Relaxed structures: SiO2

A uniaxial stress strained SiO2 along [100]. Positive strain is tensile. The atoms and the rest of the lattice relaxed, so that the only stress is the imposed one.

SiO2 (C2/c), -3% uniaxial strain along [100], relaxed in r2SCAN (VASP):
{"group": "C2/c", "cell": {"a": 13.392, "b": 4.883, "c": 8.635, "beta": 127.97}, "sites": [["O", "8f", 0.0586, 0.2146, 0.1743], ["O", "8f", 0.1106, 0.1713, 0.9279], ["O", "8f", 0.2104, 0.4277, 0.6889], ["Si", "4e", 0, 0.0196, 0.25], ["Si", "8f", 0.1672, 0.2559, 0.1491]]}

SiO2 (C2/c), -3% uniaxial strain along [100], relaxed in PBEsol (VASP):
{"group": "C2/c", "cell": {"a": 13.48, "b": 4.952, "c": 8.699, "beta": 127.94}, "sites": [["O", "8f", 0.0585, 0.2109, 0.6742], ["O", "8f", 0.1104, 0.1715, 0.4276], ["O", "8f", 0.2121, 0.4398, 0.1919], ["Si", "4e", 0, 0.0175, 0.75], ["Si", "8f", 0.1674, 0.2476, 0.6497]]}

SiO2 (C2/c), -1.5% uniaxial strain along [100], relaxed in r2SCAN (VASP):
{"group": "C2/c", "cell": {"a": 13.599, "b": 4.869, "c": 8.677, "beta": 128.44}, "sites": [["O", "8f", 0.0615, 0.2194, 0.1803], ["O", "8f", 0.1081, 0.1669, 0.9299], ["O", "8f", 0.2108, 0.4281, 0.6878], ["Si", "4e", 0, 0.0252, 0.25], ["Si", "8f", 0.1668, 0.2554, 0.1513]]}

SiO2 (C2/c), -1.5% uniaxial strain along [100], relaxed in PBEsol (VASP):
{"group": "C2/c", "cell": {"a": 13.688, "b": 4.938, "c": 8.748, "beta": 128.4}, "sites": [["O", "8f", 0.0618, 0.2155, 0.1812], ["O", "8f", 0.1075, 0.1676, 0.9296], ["O", "8f", 0.2124, 0.4399, 0.6909], ["Si", "4e", 0, 0.0225, 0.25], ["Si", "8f", 0.1671, 0.2472, 0.152]]}

SiO2 (C2/c), +1.5% uniaxial strain along [100], relaxed in r2SCAN (VASP):
{"group": "C2/c", "cell": {"a": 13.871, "b": 4.852, "c": 8.778, "beta": 128.66}, "sites": [["O", "8f", 0.0689, 0.2285, 0.9413], ["O", "8f", 0.1014, 0.1582, 0.2684], ["O", "8f", 0.2116, 0.4317, 0.7367], ["Si", "4e", 0, 0.0359, 0.75], ["Si", "8f", 0.1664, 0.2528, 0.176]]}

SiO2 (C2/c), +1.5% uniaxial strain along [100], relaxed in PBEsol (VASP):
{"group": "C2/c", "cell": {"a": 14.003, "b": 4.925, "c": 8.855, "beta": 128.8}, "sites": [["O", "8f", 0.07, 0.2239, 0.4408], ["O", "8f", 0.1001, 0.1594, 0.7658], ["O", "8f", 0.2134, 0.4444, 0.2365], ["Si", "4e", 0, 0.0325, 0.25], ["Si", "8f", 0.1666, 0.2442, 0.6753]]}

SiO2 (C2/c), +3% uniaxial strain along [100], relaxed in r2SCAN (VASP):
{"group": "C2/c", "cell": {"a": 13.879, "b": 4.849, "c": 8.853, "beta": 128.2}, "sites": [["O", "8f", 0.075, 0.2292, 0.4398], ["O", "8f", 0.0957, 0.1573, 0.7541], ["O", "8f", 0.2112, 0.4336, 0.2344], ["Si", "4e", 0, 0.0376, 0.25], ["Si", "8f", 0.1663, 0.2512, 0.6715]]}

SiO2 (C2/c), +3% uniaxial strain along [100], relaxed in PBEsol (VASP):
{"group": "C2/c", "cell": {"a": 14.009, "b": 4.932, "c": 8.921, "beta": 128.28}, "sites": [["O", "8f", 0.0763, 0.2258, 0.9391], ["O", "8f", 0.0939, 0.1569, 0.2507], ["O", "8f", 0.214, 0.4495, 0.7361], ["Si", "4e", 0, 0.0357, 0.75], ["Si", "8f", 0.1665, 0.2411, 0.1708]]}

SiO2 (C2/c), +3% uniaxial strain along [100], other dimensions held, relaxed in r2SCAN (VASP):
{"group": "C2/c", "cell": {"a": 13.891, "b": 4.859, "c": 8.828, "beta": 128.07}, "sites": [["O", "8f", 0.0739, 0.2306, 0.9401], ["O", "8f", 0.0966, 0.155, 0.2563], ["O", "8f", 0.2125, 0.4372, 0.7371], ["Si", "4e", 0, 0.0393, 0.75], ["Si", "8f", 0.1663, 0.2494, 0.1722]]}

SiO2 (C2/c), +3% uniaxial strain along [100], other dimensions held, relaxed in PBEsol (VASP):
{"group": "C2/c", "cell": {"a": 14.012, "b": 4.929, "c": 8.9, "beta": 128.17}, "sites": [["O", "8f", 0.0754, 0.2252, 0.4395], ["O", "8f", 0.0948, 0.1573, 0.7531], ["O", "8f", 0.2141, 0.449, 0.2363], ["Si", "4e", 0, 0.0354, 0.25], ["Si", "8f", 0.1666, 0.2413, 0.6714]]}
